Relaxed structures: AgIn

Films of AgIn with (10-10) faces were cut to different thicknesses. Each has the bulk's composition, and bare surfaces. The in-plane lattice was held at the bulk's, and all atoms relaxed.

The (10-10) surface of AgIn (P6/mmm), 8.2 Å film, relaxed in r2SCAN:
10
Lattice="5.7393 0 0 0 4.7972 0 0 0 19.5693" pbc="T T F"
In 2.87 2.399 6.771
Ag 1.449 0 7.271
Ag 4.291 0 7.271
In 0 2.399 8.061
Ag 0 0 9.785
In 2.87 0 9.785
In 0 2.399 11.508
Ag 1.449 0 12.299
Ag 4.291 0 12.299
In 2.87 2.399 12.798

The (10-10) surface of AgIn (P6/mmm), 8.2 Å film, relaxed in PBEsol:
10
Lattice="5.6891 0 0 0 4.7455 0 0 0 19.5693" pbc="T T F"
In 2.845 2.373 6.807
Ag 1.432 0 7.289
Ag 4.257 0 7.289
In 0 2.373 8.085
Ag 0 0 9.785
In 2.845 0 9.785
In 0 2.373 11.485
Ag 1.432 0 12.28
Ag 4.257 0 12.28
In 2.845 2.373 12.762

The (10-10) surface of AgIn (P6/mmm), 13.1 Å film, relaxed in r2SCAN:
16
Lattice="5.7393 0 0 0 4.7972 0 0 0 24.4962" pbc="T T F"
In 2.87 2.399 6.752
Ag 1.45 0 7.255
Ag 4.289 0 7.255
In 0 2.399 8.017
Ag 0 0 9.738
In 2.87 0 9.766
In 0 2.399 11.421
Ag 1.435 0 12.248
Ag 4.304 0 12.248
In 2.87 2.399 13.075
In 0 0 14.73
Ag 2.87 0 14.758
In 2.87 2.399 16.479
Ag 1.42 0 17.241
Ag 4.32 0 17.241
In 0 2.399 17.744

The (10-10) surface of AgIn (P6/mmm), 13.1 Å film, relaxed in PBEsol:
16
Lattice="5.6891 0 0 0 4.7455 0 0 0 24.4962" pbc="T T F"
In 2.845 2.373 6.815
Ag 1.432 0 7.294
Ag 4.257 0 7.294
In 0 2.373 8.075
Ag 0 0 9.764
In 2.845 0 9.785
In 0 2.373 11.432
Ag 1.422 0 12.248
Ag 4.267 0 12.248
In 2.845 2.373 13.064
In 0 0 14.712
Ag 2.845 0 14.732
In 2.845 2.373 16.421
Ag 1.413 0 17.203
Ag 4.276 0 17.203
In 0 2.373 17.681

The (10-10) surface of AgIn (P6/mmm), 18.1 Å film, relaxed in r2SCAN:
22
Lattice="5.7393 0 0 0 4.7972 0 0 0 29.4232" pbc="T T F"
In 2.87 2.399 6.772
Ag 1.453 0 7.242
Ag 4.287 0 7.242
In 0 2.399 7.965
Ag 0 0 9.717
In 2.87 0 9.774
In 0 2.399 11.314
Ag 1.424 0 12.234
Ag 4.315 0 12.234
In 2.87 2.399 13.042
In 0 0 14.712
Ag 2.87 0 14.712
In 2.87 2.399 16.381
Ag 1.424 0 17.19
Ag 4.315 0 17.19
In 0 2.399 18.11
In 2.87 0 19.649
Ag 0 0 19.706
In 0 2.399 21.459
Ag 1.453 0 22.181
Ag 4.287 0 22.181
In 2.87 2.399 22.651

The (10-10) surface of AgIn (P6/mmm), 18.1 Å film, relaxed in PBEsol:
22
Lattice="5.6891 0 0 0 4.7455 0 0 0 29.4232" pbc="T T F"
In 2.845 2.373 6.854
Ag 1.434 0 7.302
Ag 4.255 0 7.302
In 0 2.373 8.045
Ag 0 0 9.765
In 2.845 0 9.809
In 0 2.373 11.352
Ag 1.414 0 12.254
Ag 4.275 0 12.254
In 2.845 2.373 13.056
In 0 0 14.712
Ag 2.845 0 14.712
In 2.845 2.373 16.367
Ag 1.414 0 17.169
Ag 4.275 0 17.169
In 0 2.373 18.071
In 2.845 0 19.614
Ag 0 0 19.658
In 0 2.373 21.378
Ag 1.434 0 22.121
Ag 4.255 0 22.121
In 2.845 2.373 22.569
